Relaxed structures: Cs2CaMgAs2

In Cs2CaMgAs2, a fraction x of the Mg atoms was replaced by Zn. Every composition used one cell of 12 atoms with 2 of these sites, and the atoms and the lattice relaxed.

Cs2CaMgAs2 (P-4m2), relaxed in HSE06 (our DFT code):
{"group": "P-4m2", "cell": {"a": 4.908, "c": 8.515}, "sites": [["As", "2g", 0, 0.5, 0.176], ["Ca", "1a", 0, 0, 0], ["Cs", "2g", 0, 0.5, 0.6398], ["Mg", "1b", 0.5, 0.5, 0]]}

Cs2CaMgAs2 (P-4m2), relaxed in SOGGA (VASP):
{"group": "P-4m2", "cell": {"a": 4.844, "c": 8.292}, "sites": [["As", "2g", 0, 0.5, 0.1809], ["Ca", "1a", 0, 0, 0], ["Cs", "2g", 0, 0.5, 0.6371], ["Mg", "1b", 0.5, 0.5, 0]]}

Cs4Ca2MgZnAs4 (I-42m), relaxed in PBEsol (our DFT code):
{"group": "I-42m", "cell": {"a": 6.753, "c": 16.757}, "sites": [["As", "8i", 0.2446, 0.2446, 0.0899], ["Ca", "4c", 0, 0.5, 0], ["Cs", "8i", 0.2458, 0.2458, 0.8202], ["Mg", "2b", 0, 0, 0.5], ["Zn", "2a", 0, 0, 0]]}

Cs4Ca2MgZnAs4 (I-42m), relaxed in r2SCAN (our DFT code):
{"group": "I-42m", "cell": {"a": 6.83, "c": 17.072}, "sites": [["As", "8i", 0.2465, 0.2465, 0.088], ["Ca", "4c", 0, 0.5, 0], ["Cs", "8i", 0.2444, 0.2444, 0.8199], ["Mg", "2b", 0, 0, 0.5], ["Zn", "2a", 0, 0, 0]]}

Cs4Ca2MgZnAs4 (I-42m), relaxed in SOGGA (VASP):
{"group": "I-42m", "cell": {"a": 6.739, "c": 16.67}, "sites": [["As", "8i", 0.2439, 0.2439, 0.0903], ["Ca", "4c", 0, 0.5, 0], ["Cs", "8i", 0.2466, 0.2466, 0.8201], ["Mg", "2b", 0, 0, 0.5], ["Zn", "2a", 0, 0, 0]]}

Cs4Ca2MgZnAs4 (I-42m), relaxed in HISS (our DFT code):
{"group": "I-42m", "cell": {"a": 6.83, "c": 17.042}, "sites": [["As", "8i", 0.2458, 0.2458, 0.0881], ["Ca", "4c", 0, 0.5, 0], ["Cs", "8i", 0.245, 0.245, 0.8206], ["Mg", "2b", 0, 0, 0.5], ["Zn", "2a", 0, 0, 0]]}

Cs2CaZnAs2 (P-4m2), relaxed in HSE06 (our DFT code):
{"group": "P-4m2", "cell": {"a": 4.768, "c": 8.68}, "sites": [["As", "2g", 0, 0.5, 0.1761], ["Ca", "1a", 0, 0, 0], ["Cs", "2g", 0, 0.5, 0.6471], ["Zn", "1b", 0.5, 0.5, 0]]}

Cs2CaZnAs2 (P-4m2), relaxed in PBEsol (our DFT code):
{"group": "P-4m2", "cell": {"a": 4.689, "c": 8.463}, "sites": [["As", "2g", 0, 0.5, 0.18], ["Ca", "1a", 0, 0, 0], ["Cs", "2g", 0, 0.5, 0.6439], ["Zn", "1b", 0.5, 0.5, 0]]}

Cs2CaZnAs2 (P-4m2), relaxed in r2SCAN (our DFT code):
{"group": "P-4m2", "cell": {"a": 4.749, "c": 8.618}, "sites": [["As", "2g", 0, 0.5, 0.1767], ["Ca", "1a", 0, 0, 0], ["Cs", "2g", 0, 0.5, 0.6434], ["Zn", "1b", 0.5, 0.5, 0]]}

Cs2CaZnAs2 (P-4m2), relaxed in HISS (our DFT code):
{"group": "P-4m2", "cell": {"a": 4.751, "c": 8.615}, "sites": [["As", "2g", 0, 0.5, 0.1763], ["Ca", "1a", 0, 0, 0], ["Cs", "2g", 0, 0.5, 0.6448], ["Zn", "1b", 0.5, 0.5, 0]]}
